Relaxed structures: Ga4Al3N4P3

The amount of C in Ga4Al3N4P3 was varied, by putting it in place of one N atom (site 4 of 4) in cells of 28 and 14 atoms. In each cell the atoms and the lattice relaxed.

C substituting for N (site 4 of 4) in Ga4Al3N4P3 (Cm), 12.5% C, relaxed in PBEsol (VASP):
28
Lattice="5.7119 1.6787 -0.014 0.0011 6.711 0.0006 -1.0645 3.3561 10.5049" pbc="T T T"
Al 0.157 3.352 0.17
Al 0.183 6.712 0.157
N 5.249 3.337 0.976
N 5.216 6.73 0.959
Al 3.33 3.348 1.079
Al 3.296 6.719 1.054
P 2.623 1.673 2.569
P 2.614 5.039 2.552
Ga 0.326 5.038 2.746
Ga 0.344 1.674 2.761
P -0.046 3.36 4.259
P -0.035 6.707 4.282
Ga 3.416 5.045 4.735
Ga 3.424 8.38 4.747
N 3.073 3.36 5.766
N 3.078 6.709 5.794
Ga 1.181 3.359 6.284
Ga 1.184 6.708 6.307
N 0.518 5.019 7.179
Al 4.318 6.715 7.244
N 0.523 8.403 7.16
Al 4.331 10.066 7.202
P 3.598 5.009 8.653
P 3.572 8.417 8.652
Ga 1.249 8.358 9.048
Ga 1.257 5.066 9.06
C 0.961 6.714 10.121
N 0.957 10.068 10.125

C substituting for N (site 4 of 4) in Ga4Al3N4P3 (Cm), 25% C, relaxed in PBEsol (VASP):
14
Lattice="0 -3.2953 0 -5.754 1.6476 0.0457 1.1306 0 -10.6765" pbc="T T T"
Al -4.462 -1.648 -10.489
N 0.621 -1.648 -9.664
Al -1.286 -1.648 -9.593
P -1.998 0 -8.003
Ga -4.298 0 -7.88
P -4.692 -1.648 -6.274
Ga -1.205 0 -5.814
N -1.55 -1.648 -4.761
Ga -3.447 -1.648 -4.22
N -4.138 0 -3.378
Al -0.286 -1.648 -3.314
P -1.08 0 -1.869
Ga -3.422 0 -1.439
C -3.716 -1.648 -0.364
